LaTaN2O (P21/m)

The starting structure is a calculated one from the Open Quantum Materials Database.

How was it computed?
HSE06: hybrid DFT (our DFT code), gave the structure
r2SCAN: meta-GGA DFT (our DFT code), relaxed for itself
MACE-MPA-0: machine-learned potential, relaxed for itself

Computing times, on virtual CPUs of a shared Intel Xeon server
Method | k-points | One run
HSE06 (our DFT code) | 5×6×3 | 2.1 min on 2 CPUs
HSE06 (VASP) | 3×4×2 | not given
r2SCAN (our DFT code) | 5×6×3 | 96 s on 1 CPU
r2SCAN+D3(BJ)-ATM (our DFT code) | 5×6×3 | 57 s on 1 CPU
TM (VASP) | 5×6×3 | not given
MACE-MPA-0 | n/a | under 1 s on 1 CPU
One run is the wall time to compute the 10-atom cell from scratch, at fixed geometry with those k-points, plus any analysis of its bands, orbitals and charges, which differs between methods. Semilocal runs correct the energies, forces and stresses of HSE06 (VASP) for a coarse k-mesh, and a single run's time leaves them out.

What does the calculation predict?
Property | HSE06 | r2SCAN | MACE-MPA-0
Band gap (eV) | 3.38 | 2.66 | n/a
Formation energy (eV/atom) | −2.029 | −2.153 | −2.010
Volume per atom (Å³) | 17.49 | 17.51 | 17.81
Bulk modulus (GPa) | n/a | n/a | 115
Harmonic-mean electron mass (m_e) | n/a | 0.703 | n/a
Harmonic-mean hole mass (m_e) | n/a | 1.03 | n/a

In HSE06 the gap is indirect; the conduction edge is mainly Ta d. Local-orbital PBEsol in the program SIESTA disagrees on the harmonic-mean electron mass, giving 0.963 m_e. PBEsol in our DFT code disagrees on the harmonic-mean electron mass, giving 0.902 m_e.

What has been measured?
A sample of this composition has been made, with a cell that fits Imma (Porter et al., 2014).

What is known of its stability?
At 0 K, PBEsol in our DFT code finds no imaginary vibration at the zone centre.

Where are the atoms?
data_LaTaN2O
_symmetry_space_group_name_H-M 'P21/m'
_symmetry_Int_Tables_number 11
_cell_length_a 5.863
_cell_length_b 3.916
_cell_length_c 8.125
_cell_angle_alpha 90
_cell_angle_beta 110.31
_cell_angle_gamma 90
loop_
_atom_site_label
_atom_site_fract_x
_atom_site_fract_y
_atom_site_fract_z
N1 0.9637 0.25 0.1346
N2 0.0212 0.25 0.6129
O1 0.5244 0.25 0.2631
La1 0.226 0.75 0.1786
Ta1 0.8631 0.25 0.3365